Relaxed structures: Ge2Ga2Te5

Biaxial strain was applied to Ge2Ga2Te5 in the (0001) plane. Positive strain is tensile. Indices refer to the conventional cell of the ordered crystal (P-3m1). The atoms and the rest of the lattice relaxed, so that the only stress is the imposed one.

Ge2Ga2Te5 (P-3m1), unstable to distortion according to a learned potential, relaxed in r2SCAN+rVV10:
{"group": "P-3m1", "cell": {"a": 4.091, "c": 16.659}, "sites": [["Ga", "2c", 0, 0, 0.3213], ["Ge", "2d", "1/3", "2/3", 0.8943], ["Te", "1a", 0, 0, 0], ["Te", "2d", "1/3", "2/3", 0.2042], ["Te", "2d", "1/3", "2/3", 0.5985]]}

Ge2Ga2Te5 (P-3m1), -2.4% biaxial strain in the (0001) plane, relaxed in r2SCAN+rVV10:
{"group": "P-3m1", "cell": {"a": 3.992, "c": 16.995}, "sites": [["Ga", "2c", 0, 0, 0.3204], ["Ge", "2d", "1/3", "2/3", 0.8941], ["Te", "1a", 0, 0, 0], ["Te", "2d", "1/3", "2/3", 0.205], ["Te", "2d", "1/3", "2/3", 0.5985]]}

Ge2Ga2Te5 (P-3m1), -2.4% biaxial strain in the (0001) plane, relaxed in rVV10:
{"group": "P-3m1", "cell": {"a": 4.106, "c": 17.18}, "sites": [["Ga", "2c", 0, 0, 0.3283], ["Ge", "2d", "1/3", "2/3", 0.8913], ["Te", "1a", 0, 0, 0], ["Te", "2d", "1/3", "2/3", 0.2082], ["Te", "2d", "1/3", "2/3", 0.59]]}

Ge2Ga2Te5 (P-3m1), -1.2% biaxial strain in the (0001) plane, relaxed in r2SCAN+rVV10:
{"group": "P-3m1", "cell": {"a": 4.041, "c": 16.834}, "sites": [["Ga", "2c", 0, 0, 0.3209], ["Ge", "2d", "1/3", "2/3", 0.8942], ["Te", "1a", 0, 0, 0], ["Te", "2d", "1/3", "2/3", 0.2046], ["Te", "2d", "1/3", "2/3", 0.5985]]}

Ge2Ga2Te5 (P-3m1), -1.2% biaxial strain in the (0001) plane, relaxed in rVV10:
{"group": "P-3m1", "cell": {"a": 4.157, "c": 16.972}, "sites": [["Ga", "2c", 0, 0, 0.3286], ["Ge", "2d", "1/3", "2/3", 0.8915], ["Te", "1a", 0, 0, 0], ["Te", "2d", "1/3", "2/3", 0.2081], ["Te", "2d", "1/3", "2/3", 0.5897]]}

Ge2Ga2Te5 (P-3m1), +1.2% biaxial strain in the (0001) plane, relaxed in r2SCAN+rVV10:
{"group": "P-3m1", "cell": {"a": 4.139, "c": 16.493}, "sites": [["Ga", "2c", 0, 0, 0.3218], ["Ge", "2d", "1/3", "2/3", 0.8944], ["Te", "1a", 0, 0, 0], ["Te", "2d", "1/3", "2/3", 0.2039], ["Te", "2d", "1/3", "2/3", 0.5984]]}

Ge2Ga2Te5 (P-3m1), +1.2% biaxial strain in the (0001) plane, relaxed in rVV10:
{"group": "P-3m1", "cell": {"a": 4.258, "c": 16.515}, "sites": [["Ga", "2c", 0, 0, 0.3307], ["Ge", "2d", "1/3", "2/3", 0.8914], ["Te", "1a", 0, 0, 0], ["Te", "2d", "1/3", "2/3", 0.2087], ["Te", "2d", "1/3", "2/3", 0.5872]]}

Ge2Ga2Te5 (P-3m1), +2.4% biaxial strain in the (0001) plane, relaxed in r2SCAN+rVV10:
{"group": "P-3m1", "cell": {"a": 4.188, "c": 16.306}, "sites": [["Ga", "2c", 0, 0, 0.3222], ["Ge", "2d", "1/3", "2/3", 0.8945], ["Te", "1a", 0, 0, 0], ["Te", "2d", "1/3", "2/3", 0.2035], ["Te", "2d", "1/3", "2/3", 0.5983]]}

Ge2Ga2Te5 (P-3m1), +2.4% biaxial strain in the (0001) plane, relaxed in rVV10:
{"group": "P-3m1", "cell": {"a": 4.308, "c": 16.199}, "sites": [["Ga", "2c", 0, 0, 0.3327], ["Ge", "2d", "1/3", "2/3", 0.891], ["Te", "1a", 0, 0, 0], ["Te", "2d", "1/3", "2/3", 0.2101], ["Te", "2d", "1/3", "2/3", 0.584]]}

Ge2Ga2Te5 (P-3m1), +2.4% biaxial strain in the (0001) plane, other dimensions held, relaxed in r2SCAN+rVV10:
{"group": "P-3m1", "cell": {"a": 4.188, "c": 16.669}, "sites": [["Ga", "2c", 0, 0, 0.3183], ["Ge", "2d", "1/3", "2/3", 0.8958], ["Te", "1a", 0, 0, 0], ["Te", "2d", "1/3", "2/3", 0.2009], ["Te", "2d", "1/3", "2/3", 0.6038]]}

Ge2Ga2Te5 (P-3m1), +2.4% biaxial strain in the (0001) plane, other dimensions held, relaxed in rVV10:
{"group": "P-3m1", "cell": {"a": 4.308, "c": 16.757}, "sites": [["Ga", "2c", 0, 0, 0.3286], ["Ge", "2d", "1/3", "2/3", 0.8922], ["Te", "1a", 0, 0, 0], ["Te", "2d", "1/3", "2/3", 0.2055], ["Te", "2d", "1/3", "2/3", 0.5916]]}
